Relaxed structures: Cs3H2Br

In Cs3H2Br, one Cs atom in 12 (next to 6 H) was replaced by Rb or Ba. All runs used one cell of 24 atoms, in which the atoms and the lattice relaxed.

Cs3H2Br (P-3m1), relaxed in AM05 (SIESTA):
{"group": "P-3m1", "cell": {"a": 4.761, "c": 11.757}, "sites": [["Br", "1b", 0, 0, 0.5], ["Cs", "1a", 0, 0, 0], ["Cs", "2d", "1/3", "2/3", 0.3068], ["H", "2d", "1/3", "2/3", 0.8464]]}

Rb substituting for Cs (next to 6 H) in Cs3H2Br (P-3m1), 1 in 12, relaxed in r2SCAN (VASP):
{"group": "P-3m1", "cell": {"a": 9.448, "c": 11.645}, "sites": [["Br", "1b", 0, 0, 0.5], ["Br", "3f", 0, 0.5, 0.5], ["Cs", "2d", "1/3", "2/3", 0.3008], ["Cs", "3e", 0, 0.5, 0], ["Cs", "6i", 0.1663, 0.3326, 0.6999], ["H", "2d", "1/3", "2/3", 0.8495], ["H", "6i", 0.1628, 0.3257, 0.147], ["Rb", "1a", 0, 0, 0]]}

Rb substituting for Cs (next to 6 H) in Cs3H2Br (P-3m1), 1 in 12, relaxed in PBEsol (GPAW):
{"group": "P-3m1", "cell": {"a": 9.255, "c": 11.46}, "sites": [["Br", "1b", 0, 0, 0.5], ["Br", "3f", 0, 0.5, 0.5], ["Cs", "2d", "1/3", "2/3", 0.3006], ["Cs", "3e", 0, 0.5, 0], ["Cs", "6i", 0.1663, 0.3327, 0.7001], ["H", "2d", "1/3", "2/3", 0.8494], ["H", "6i", 0.1632, 0.3265, 0.1473], ["Rb", "1a", 0, 0, 0]]}

Rb substituting for Cs (next to 6 H) in Cs3H2Br (P-3m1), 1 in 12, relaxed in AM05 (SIESTA):
{"group": "P-3m1", "cell": {"a": 9.486, "c": 11.711}, "sites": [["Br", "1b", 0, 0, 0.5], ["Br", "3f", 0, 0.5, 0.5], ["Cs", "2d", "1/3", "2/3", 0.3066], ["Cs", "3e", 0, 0.5, 0], ["Cs", "6i", 0.1662, 0.3324, 0.6949], ["H", "2d", "1/3", "2/3", 0.8468], ["H", "6i", 0.1637, 0.3273, 0.1505], ["Rb", "1a", 0, 0, 0]]}

Ba substituting for Cs (next to 6 H) in Cs3H2Br (P-3m1), 1 in 12, spin-polarized, relaxed in r2SCAN (VASP):
{"group": "P-3m1", "cell": {"a": 9.391, "c": 11.804}, "sites": [["Ba", "1a", 0, 0, 0], ["Br", "1b", 0, 0, 0.5], ["Br", "3f", 0, 0.5, 0.5], ["Cs", "2d", "1/3", "2/3", 0.3068], ["Cs", "3e", 0, 0.5, 0], ["Cs", "6i", 0.1671, 0.3341, 0.7], ["H", "2d", "1/3", "2/3", 0.8515], ["H", "6i", 0.1433, 0.2865, 0.1295]]}

Ba substituting for Cs (next to 6 H) in Cs3H2Br (P-3m1), 1 in 12, spin-polarized, relaxed in PBEsol (GPAW):
{"group": "P-3m1", "cell": {"a": 9.178, "c": 11.597}, "sites": [["Ba", "1a", 0, 0, 0], ["Br", "1b", 0, 0, 0.5], ["Br", "3f", 0, 0.5, 0.5], ["Cs", "2d", "1/3", "2/3", 0.3048], ["Cs", "3e", 0, 0.5, 0], ["Cs", "6i", 0.1671, 0.3342, 0.7004], ["H", "2d", "1/3", "2/3", 0.8508], ["H", "6i", 0.1458, 0.2916, 0.1317]]}

Ba substituting for Cs (next to 6 H) in Cs3H2Br (P-3m1), 1 in 12, spin-polarized, relaxed in AM05 (SIESTA):
{"group": "P-3m1", "cell": {"a": 9.423, "c": 11.774}, "sites": [["Ba", "1a", 0, 0, 0], ["Br", "1b", 0, 0, 0.5], ["Br", "3f", 0, 0.5, 0.5], ["Cs", "2d", "1/3", "2/3", 0.3124], ["Cs", "3e", 0, 0.5, 0], ["Cs", "6i", 0.1662, 0.3324, 0.6974], ["H", "2d", "1/3", "2/3", 0.8472], ["H", "6i", 0.1422, 0.2844, 0.1325]]}
